Relaxed structures: FePt2

Films of FePt2 with (001) faces were cut to different thicknesses. Each has the bulk's composition, and bare surfaces. The in-plane lattice was held at the bulk's, and all atoms relaxed.

The (001) surface of FePt2 (I4/mmm), 5.7 Å film, spin-polarized, relaxed in PBEsol (VASP):
3
Lattice="2.7209 0 0 0 2.7209 0 0 0 16.5565" pbc="T T F"
Pt 0 0 6.532
Fe 1.36 1.36 8.278
Pt 0 0 10.024

The (001) surface of FePt2 (I4/mmm), 5.7 Å film, spin-polarized, relaxed in r2SCAN (our DFT code):
3
Lattice="2.7528 0 0 0 2.7528 0 0 0 16.5565" pbc="T T F"
Pt 0 0 6.527
Fe 1.376 1.376 8.278
Pt 0 0 10.029

The (001) surface of FePt2 (I4/mmm), 11.3 Å film, spin-polarized, relaxed in PBEsol (VASP):
6
Lattice="2.7209 0 0 0 2.7209 0 0 0 22.207" pbc="T T F"
Pt 0 0 6.533
Fe 1.36 1.36 8.259
Pt 0 0 10.06
Pt 1.36 1.36 12.147
Fe 0 0 13.948
Pt 1.36 1.36 15.674

The (001) surface of FePt2 (I4/mmm), 11.3 Å film, spin-polarized, relaxed in r2SCAN (our DFT code):
6
Lattice="2.7528 0 0 0 2.7528 0 0 0 22.207" pbc="T T F"
Pt 0 0 6.5
Fe 1.376 1.376 8.235
Pt 0 0 10.051
Pt 1.376 1.376 12.156
Fe 0 0 13.972
Pt 1.376 1.376 15.707

The (001) surface of FePt2 (I4/mmm), 17.0 Å film, spin-polarized, relaxed in PBEsol (VASP):
9
Lattice="2.7209 0 0 0 2.7209 0 0 0 27.8576" pbc="T T F"
Pt 0 0 6.537
Fe 1.36 1.36 8.261
Pt 0 0 10.06
Pt 1.36 1.36 12.149
Fe 0 0 13.929
Pt 1.36 1.36 15.709
Pt 0 0 17.797
Fe 1.36 1.36 19.597
Pt 0 0 21.321

The (001) surface of FePt2 (I4/mmm), 17.0 Å film, spin-polarized, relaxed in r2SCAN (our DFT code):
9
Lattice="2.7528 0 0 0 2.7528 0 0 0 27.8576" pbc="T T F"
Pt 0 0 6.481
Fe 1.376 1.376 8.214
Pt 0 0 10.029
Pt 1.376 1.376 12.136
Fe 0 0 13.929
Pt 1.376 1.376 15.721
Pt 0 0 17.829
Fe 1.376 1.376 19.643
Pt 0 0 21.376

The (001) surface of FePt2 (I4/mmm), 22.6 Å film, spin-polarized, relaxed in PBEsol (VASP):
12
Lattice="2.7209 0 0 0 2.7209 0 0 0 33.5081" pbc="T T F"
Pt 0 0 6.536
Fe 1.36 1.36 8.26
Pt 0 0 10.059
Pt 1.36 1.36 12.148
Fe 0 0 13.928
Pt 1.36 1.36 15.707
Pt 0 0 17.801
Fe 1.36 1.36 19.58
Pt 0 0 21.36
Pt 1.36 1.36 23.449
Fe 0 0 25.248
Pt 1.36 1.36 26.972

The (001) surface of FePt2 (I4/mmm), 22.6 Å film, spin-polarized, relaxed in r2SCAN (our DFT code):
12
Lattice="2.7528 0 0 0 2.7528 0 0 0 33.5081" pbc="T T F"
Pt 0 0 6.455
Fe 1.376 1.376 8.188
Pt 0 0 10.004
Pt 1.376 1.376 12.112
Fe 0 0 13.905
Pt 1.376 1.376 15.698
Pt 0 0 17.81
Fe 1.376 1.376 19.603
Pt 0 0 21.396
Pt 1.376 1.376 23.504
Fe 0 0 25.32
Pt 1.376 1.376 27.054
